Relaxed structures from a DFT study of Mg on Te's site in TeO2 (P41212)

They can include metastable forms and reference structures, such as a clean host or a free molecule. Learned potentials proposed many of the starting structures, and made any amorphous part.

A periodic cell (32 O and 16 Te atoms), relaxed in HSE06:
48
Lattice="-9.6885 0 0 0 -9.6885 0 -4.8443 -4.8443 7.7035" pbc="T T T"
O -7.982 -6.022 0.506
O -3.129 -6.017 0.508
O -7.972 -1.182 0.499
O -3.134 -1.175 0.504
O -8.995 -8.447 1.412
O -4.14 -8.441 1.417
O -9.001 -3.59 1.407
O -4.154 -3.592 1.408
Te -7.449 -7.118 1.93
Te -2.594 -7.106 1.933
Te -7.442 -2.264 1.93
Te -2.598 -2.265 1.932
O -6.159 -10.348 2.449
O -11.012 -10.359 2.463
O -11.008 -5.499 2.462
O -6.165 -5.515 2.458
O -8.588 -11.426 3.313
O -3.743 -11.439 3.32
O -8.596 -6.602 3.314
O -3.739 -6.595 3.322
Te -9.858 -9.831 3.843
Te -5.017 -9.839 3.838
Te -9.86 -4.994 3.847
Te -5.019 -4.999 3.841
O -11.435 -8.508 4.36
O -6.586 -8.508 4.361
O -11.416 -3.651 4.37
O -6.585 -3.661 4.366
O -10.37 -10.917 5.28
O -5.534 -10.926 5.268
O -10.383 -6.085 5.274
O -5.535 -6.087 5.271
Te -11.947 -12.251 5.789
Te -7.108 -12.253 5.786
Te -11.96 -7.418 5.782
Te -7.119 -7.415 5.782
O -13.257 -8.992 6.299
O -8.413 -8.988 6.29
O -13.242 -4.15 6.299
O -8.401 -4.145 6.301
O -10.827 -12.779 7.189
O -5.981 -12.792 7.179
O -10.842 -7.956 7.184
O -6.002 -7.957 7.185
Te -14.376 -14.374 7.685
Te -9.526 -14.37 7.695
Te -14.386 -9.529 7.693
Te -9.535 -9.529 7.692

A periodic cell (32 O and 16 Te atoms), relaxed in DD-RSH-CAM:
48
Lattice="-9.6885 0 0 0 -9.6885 0 -4.8443 -4.8443 7.7035" pbc="T T T"
O -7.996 -5.996 0.534
O -3.146 -5.992 0.536
O -7.988 -1.153 0.529
O -3.144 -1.149 0.537
O -8.994 -8.417 1.379
O -4.14 -8.416 1.39
O -8.994 -3.568 1.385
O -4.147 -3.569 1.383
Te -7.481 -7.096 1.929
Te -2.627 -7.084 1.936
Te -7.476 -2.241 1.929
Te -2.626 -2.243 1.936
O -11.049 -10.377 2.492
O -6.194 -10.368 2.481
O -11.044 -5.521 2.492
O -6.197 -5.531 2.489
O -8.625 -11.417 3.284
O -3.777 -11.43 3.294
O -8.627 -6.596 3.29
O -3.771 -6.587 3.298
Te -9.889 -9.861 3.844
Te -5.048 -9.867 3.839
Te -9.886 -5.029 3.843
Te -5.05 -5.028 3.845
O -11.428 -8.545 4.393
O -6.583 -8.536 4.387
O -11.405 -3.683 4.395
O -6.581 -3.692 4.39
O -5.557 -10.956 5.241
O -10.4 -6.118 5.245
O -5.55 -6.117 5.248
O -10.383 -10.946 5.256
Te -11.921 -12.274 5.789
Te -7.095 -12.281 5.78
Te -11.943 -7.445 5.786
Te -7.098 -7.445 5.784
O -13.238 -8.987 6.323
O -8.393 -8.982 6.317
O -13.217 -4.142 6.322
O -8.376 -4.144 6.331
O -5.959 -12.81 7.142
O -10.802 -12.8 7.165
O -10.821 -7.971 7.159
O -5.974 -7.973 7.157
Te -9.506 -14.355 7.698
Te -14.357 -14.35 7.679
Te -14.361 -9.508 7.695
Te -9.515 -9.51 7.692

A periodic cell (1 Mg, 32 O and 15 Te atoms), relaxed in HSE06:
48
Lattice="-9.6885 0 0 0 -9.6885 0 -4.8443 -4.8443 7.7035" pbc="T T T"
Mg -9.357 -9.325 0.069
O -8.096 -1.139 0.405
O -3.134 -6.036 0.468
O -3.319 -1.34 0.476
O -8.165 -6.324 0.678
O -4.137 -8.469 1.374
O -8.871 -3.686 1.396
O -4.331 -3.72 1.397
Te -7.512 -2.158 1.804
Te -2.593 -7.146 1.877
Te -2.82 -2.448 1.895
O -9.213 -8.814 2.197
Te -7.358 -7.073 2.188
O -1.666 -10.443 2.416
O -10.935 -5.52 2.426
O -6.264 -10.273 2.489
O -6.113 -5.596 2.484
O -8.751 -11.351 3.168
O -3.96 -11.623 3.294
O -3.685 -6.616 3.301
Te -10.005 -9.869 3.494
O -8.46 -6.492 3.567
Te -9.879 -4.905 3.827
Te -5.048 -9.92 3.866
Te -4.96 -4.978 3.908
O -11.175 -8.365 4.141
O -11.343 -3.481 4.255
O -6.489 -8.447 4.422
O -6.553 -3.772 4.4
O -10.067 -10.495 5.194
O -5.573 -10.967 5.316
O -5.378 -6.09 5.327
O -10.526 -5.939 5.269
Te -11.884 -7.431 5.664
Te -12.063 -12.337 5.801
Te -7.087 -12.425 5.886
Te -6.998 -7.356 5.86
O -13.245 -4.012 6.139
O -13.108 -9.125 6.311
O -8.436 -4.283 6.275
O -8.194 -8.911 6.42
O -10.726 -7.937 7.026
O -10.761 -12.775 7.093
O -5.809 -7.905 7.217
O -6.054 -13.028 7.28
Te -9.51 -9.579 7.539
Te -9.607 -14.396 7.677
Te -14.349 -9.541 7.653

A periodic cell (1 Mg, 32 O and 15 Te atoms), relaxed in DD-RSH-CAM:
48
Lattice="-9.6885 0 0 0 -9.6885 0 -4.8443 -4.8443 7.7035" pbc="T T T"
Mg -9.346 -9.296 0.098
O -8.111 -1.11 0.438
O -3.145 -5.991 0.499
O -3.329 -1.309 0.49
O -8.183 -6.29 0.73
O -4.129 -8.428 1.338
O -4.309 -3.682 1.369
O -8.875 -3.648 1.371
Te -7.525 -2.138 1.803
Te -2.616 -7.114 1.875
Te -2.821 -2.404 1.881
O -9.206 -8.804 2.247
Te -7.394 -7.06 2.21
O -1.612 -10.435 2.357
O -6.259 -10.293 2.5
O -6.131 -5.616 2.526
O -10.944 -5.542 2.451
O -8.735 -11.303 3.146
O -3.927 -11.57 3.272
O -3.699 -6.602 3.276
Te -10.018 -9.879 3.483
O -8.48 -6.486 3.574
Te -9.901 -4.923 3.837
Te -5.063 -9.932 3.865
Te -4.99 -5.008 3.918
O -11.156 -8.386 4.147
O -11.353 -3.53 4.277
O -6.499 -8.481 4.439
O -6.538 -3.807 4.434
O -10.113 -10.545 5.141
O -10.528 -5.967 5.249
O -5.579 -11.001 5.273
O -5.403 -6.129 5.304
Te -11.853 -7.461 5.651
Te -12.051 -12.37 5.789
Te -7.065 -12.451 5.887
Te -6.989 -7.39 5.858
O -13.232 -4.014 6.173
O -13.087 -9.114 6.337
O -8.426 -4.259 6.297
O -8.221 -8.916 6.402
O -10.714 -7.949 7.004
O -10.759 -12.799 7.071
O -5.818 -7.951 7.187
O -6.035 -13.032 7.264
Te -9.491 -9.558 7.557
Te -9.592 -14.363 7.675
Te -14.314 -9.526 7.661

A periodic cell (1 Mg, 32 O and 15 Te atoms, charge -1, net moment 1 μB), relaxed in DD-RSH-CAM:
48
Lattice="-9.6885 0 0 0 -9.6885 0 -4.8443 -4.8443 7.7035" pbc="T T T"
Te -4.655 -9.525 0.003
Te -4.641 -4.653 0.036
Mg -9.349 -9.265 0.071
O -8.202 -1.151 0.493
O -3.144 -1.131 0.528
O -8.101 -6.088 0.593
O -3.108 -5.952 0.58
O -4.123 -8.396 1.36
O -9 -3.632 1.406
O -4.113 -3.514 1.398
O -8.98 -8.413 1.754
Te -7.585 -2.199 1.835
Te -2.578 -7.109 1.932
Te -2.589 -2.217 1.922
Te -7.559 -7.225 1.984
O -11.017 -10.289 2.393
O -10.857 -5.614 2.448
O -6.049 -5.483 2.437
O -6.171 -10.366 2.475
O -8.675 -11.394 3.264
O -3.68 -11.4 3.324
O -3.648 -6.565 3.321
O -8.428 -6.507 3.479
Te -9.882 -9.823 3.765
Te -9.788 -5.044 3.846
Te -5.065 -9.875 3.865
Te -5.026 -4.998 3.854
O -11.339 -3.631 4.236
O -6.593 -8.584 4.425
O -11.43 -8.494 4.36
O -6.578 -3.762 4.405
O -5.53 -11.019 5.239
O -10.514 -10.91 5.189
O -5.51 -6.168 5.228
O -10.44 -6.067 5.246
Te -11.867 -12.355 5.702
Te -7.056 -12.388 5.847
Te -11.956 -7.44 5.782
Te -7.038 -7.415 5.795
O -13.162 -3.926 6.178
O -13.202 -9.039 6.349
O -8.416 -4.216 6.283
O -8.382 -8.964 6.365
O -10.737 -12.799 7.087
O -6.025 -12.998 7.203
O -10.822 -7.951 7.152
O -5.94 -7.966 7.17
Te -14.356 -9.563 7.699
